Relaxed structures: HfO2

The amount of N in HfO2 was varied, by putting it in place of one O atom (3-fold site) in cells of 24 and 12 atoms. In each cell the atoms and the lattice relaxed.

N substituting for O (3-fold site) in HfO2 (P21/c), 6.25% N, spin-polarized, relaxed in PBEsol (VASP):
24
Lattice="4.2167 -0.0036 5.1549 -5.1185 5.1816 0.0173 -5.0857 -5.1491 -0.0021" pbc="T T T"
O -2.33 1.343 0.099
O -7.378 1.361 0.103
O -5.611 -0.822 0.851
O -0.513 -0.775 0.872
Hf -8.932 0.24 1.079
Hf -3.871 0.227 1.077
Hf -1.656 -2.359 1.511
Hf -1.733 2.825 1.524
N -5.036 -3.38 1.706
O -5.016 1.796 1.731
O -3.247 -1.244 2.481
O -3.278 3.949 2.522
O -2.694 -3.893 2.676
O -2.749 1.253 2.681
O -0.95 -1.759 3.421
O -0.998 3.416 3.465
Hf -4.331 -2.785 3.658
Hf -4.32 2.387 3.667
Hf -2.122 -0.223 4.081
Hf 2.992 -0.202 4.098
O -5.438 0.818 4.297
O -0.384 0.815 4.307
O -3.678 -1.308 5.061
O 1.422 -1.333 5.076

N substituting for O (3-fold site) in HfO2 (P21/c), 12.5% N, spin-polarized, relaxed in PBEsol (VASP):
12
Lattice="5.1309 -0.0333 -0.0154 -0.0336 5.1712 0.0201 -0.8986 0.0263 5.1649" pbc="T T T"
O 2.804 1.324 0.084
O 4.594 4.335 0.87
Hf 1.277 0.196 1.061
Hf 3.39 2.799 1.523
N 0.057 1.78 1.702
O 1.819 3.92 2.512
O 2.39 1.243 2.673
O 4.117 3.397 3.456
Hf 0.746 2.379 3.668
Hf 2.964 4.949 4.103
O -0.367 0.81 4.281
O 1.401 3.852 5.085
